Relaxed structures: Ga4TeSe2S

In Ga4TeSe2S, one Ga atom in 16 (site 2 of 4) was replaced by Ge, Hg or Pb. All runs used one cell of 32 atoms, in which the atoms and the lattice relaxed.

Ga4TeSe2S (P3m1), relaxed in r2SCAN+D3(BJ) (VASP):
{"group": "P3m1", "cell": {"a": 3.797, "c": 16.227}, "sites": [["Ga", "1b", "1/3", "2/3", 0.169], ["Ga", "1b", "1/3", "2/3", 0.3182], ["Ga", "1c", "2/3", "1/3", 0.6752], ["Ga", "1c", "2/3", "1/3", 0.8253], ["S", "1b", "1/3", "2/3", 0.6154], ["Se", "1b", "1/3", "2/3", 0.895], ["Se", "1c", "2/3", "1/3", 0.0988], ["Te", "1c", "2/3", "1/3", 0.4031]]}

Ge substituting for Ga (site 2 of 4) in Ga4TeSe2S (P3m1), 1 in 16, spin-polarized, relaxed in r2SCAN+D3(BJ) (VASP):
{"group": "P3m1", "cell": {"a": 7.641, "c": 16.155}, "sites": [["Ga", "1a", 0, 0, 0.8236], ["Ga", "1b", "1/3", "2/3", 0.1691], ["Ga", "1b", "1/3", "2/3", 0.3189], ["Ga", "3d", 0.0015, 0.5008, 0.8262], ["Ga", "3d", 0.3331, 0.1665, 0.1695], ["Ga", "3d", 0.3333, 0.1666, 0.3194], ["Ga", "3d", 0.5006, 0.0012, 0.6759], ["Ge", "1a", 0, 0, 0.6648], ["S", "1b", "1/3", "2/3", 0.6161], ["S", "3d", 0.3499, 0.1749, 0.6139], ["Se", "1a", 0, 0, 0.0993], ["Se", "1b", "1/3", "2/3", 0.8965], ["Se", "3d", 0.3326, 0.1663, 0.8944], ["Se", "3d", 0.5002, 0.0005, 0.0994], ["Te", "1a", 0, 0, 0.4043], ["Te", "3d", 0.0003, 0.5002, 0.4038]]}

Ge substituting for Ga (site 2 of 4) in Ga4TeSe2S (P3m1), 1 in 16, spin-polarized, relaxed in PBE+D3(BJ) (GPAW):
{"group": "P3m1", "cell": {"a": 7.679, "c": 16.032}, "sites": [["Ga", "1a", 0, 0, 0.8244], ["Ga", "1b", "1/3", "2/3", 0.1685], ["Ga", "1b", "1/3", "2/3", 0.3209], ["Ga", "3d", 0.0009, 0.5005, 0.8266], ["Ga", "3d", 0.3333, 0.1666, 0.1692], ["Ga", "3d", 0.3336, 0.1668, 0.3216], ["Ga", "3d", 0.5003, 0.0006, 0.6739], ["Ge", "1a", 0, 0, 0.6628], ["S", "1b", "1/3", "2/3", 0.6117], ["S", "3d", 0.348, 0.174, 0.6095], ["Se", "1a", 0, 0, 0.0967], ["Se", "1b", "1/3", "2/3", 0.8989], ["Se", "3d", 0.3332, 0.1666, 0.8975], ["Se", "3d", 0.5003, 0.0007, 0.0965], ["Te", "1a", 0, 0, 0.4082], ["Te", "3d", 0.0005, 0.5003, 0.408]]}

Hg substituting for Ga (site 2 of 4) in Ga4TeSe2S (P3m1), 1 in 16, spin-polarized, relaxed in r2SCAN+D3(BJ) (VASP):
{"group": "P3m1", "cell": {"a": 7.655, "c": 15.948}, "sites": [["Ga", "1a", 0, 0, 0.8374], ["Ga", "1b", "1/3", "2/3", 0.1693], ["Ga", "1b", "1/3", "2/3", 0.3214], ["Ga", "3d", 0.3329, 0.1664, 0.3218], ["Ga", "3d", 0.3336, 0.1668, 0.1697], ["Ga", "3d", 0.5015, 0.0031, 0.8222], ["Ga", "3d", 0.5063, 0.0125, 0.6678], ["Hg", "1a", 0, 0, 0.6824], ["S", "1b", "1/3", "2/3", 0.6169], ["S", "3d", 0.3506, 0.1753, 0.6063], ["Se", "1a", 0, 0, 0.0995], ["Se", "1b", "1/3", "2/3", 0.8902], ["Se", "3d", 0, 0.5, 0.0992], ["Se", "3d", 0.3408, 0.1704, 0.8984], ["Te", "1a", 0, 0, 0.4071], ["Te", "3d", 0.0003, 0.5001, 0.4064]]}

Hg substituting for Ga (site 2 of 4) in Ga4TeSe2S (P3m1), 1 in 16, spin-polarized, relaxed in PBE+D3(BJ) (GPAW):
{"group": "P3m1", "cell": {"a": 7.689, "c": 15.841}, "sites": [["Ga", "1a", 0, 0, 0.8363], ["Ga", "1b", "1/3", "2/3", 0.1685], ["Ga", "1b", "1/3", "2/3", 0.323], ["Ga", "3d", 0.333, 0.1665, 0.3235], ["Ga", "3d", 0.3338, 0.1669, 0.1691], ["Ga", "3d", 0.502, 0.0039, 0.8233], ["Ga", "3d", 0.506, 0.012, 0.6667], ["Hg", "1a", 0, 0, 0.679], ["S", "1b", "1/3", "2/3", 0.6133], ["S", "3d", 0.3495, 0.1747, 0.6023], ["Se", "1a", 0, 0, 0.0967], ["Se", "1b", "1/3", "2/3", 0.8931], ["Se", "3d", 0.3405, 0.1703, 0.9016], ["Se", "3d", 0.5, 0.0001, 0.0961], ["Te", "1a", 0, 0, 0.411], ["Te", "3d", 0.0004, 0.5002, 0.4104]]}

Pb substituting for Ga (site 2 of 4) in Ga4TeSe2S (P3m1), 1 in 16, spin-polarized, relaxed in r2SCAN+D3(BJ) (VASP):
{"group": "P3m1", "cell": {"a": 7.691, "c": 16.249}, "sites": [["Ga", "1a", 0, 0, 0.8438], ["Ga", "1b", "1/3", "2/3", 0.1692], ["Ga", "1b", "1/3", "2/3", 0.3179], ["Ga", "3d", 0.3335, 0.1667, 0.1699], ["Ga", "3d", 0.3336, 0.1668, 0.3191], ["Ga", "3d", 0.5011, 0.0021, 0.8243], ["Ga", "3d", 0.5047, 0.0093, 0.6733], ["Pb", "1a", 0, 0, 0.6709], ["S", "1b", "1/3", "2/3", 0.6198], ["S", "3d", 0.3701, 0.185, 0.6059], ["Se", "1a", 0, 0, 0.1008], ["Se", "1b", "1/3", "2/3", 0.8911], ["Se", "3d", 0.3456, 0.1728, 0.8993], ["Se", "3d", 0.5001, 0.0003, 0.1007], ["Te", "1a", 0, 0, 0.4026], ["Te", "3d", 0.0011, 0.5006, 0.402]]}

Pb substituting for Ga (site 2 of 4) in Ga4TeSe2S (P3m1), 1 in 16, spin-polarized, relaxed in PBE+D3(BJ) (GPAW):
{"group": "P3m1", "cell": {"a": 7.731, "c": 16.094}, "sites": [["Ga", "1a", 0, 0, 0.8459], ["Ga", "1b", "1/3", "2/3", 0.1682], ["Ga", "1b", "1/3", "2/3", 0.3198], ["Ga", "3d", 0.3338, 0.1669, 0.1687], ["Ga", "3d", 0.3342, 0.1671, 0.3208], ["Ga", "3d", 0.5007, 0.0014, 0.8252], ["Ga", "3d", 0.5033, 0.0066, 0.6715], ["Pb", "1a", 0, 0, 0.6705], ["S", "1b", "1/3", "2/3", 0.6149], ["S", "3d", 0.3663, 0.1832, 0.6024], ["Se", "1a", 0, 0, 0.0975], ["Se", "1b", "1/3", "2/3", 0.8948], ["Se", "3d", 0.3465, 0.1732, 0.9025], ["Se", "3d", 0.5001, 0.0002, 0.097], ["Te", "1a", 0, 0, 0.4059], ["Te", "3d", 0.0012, 0.5006, 0.406]]}
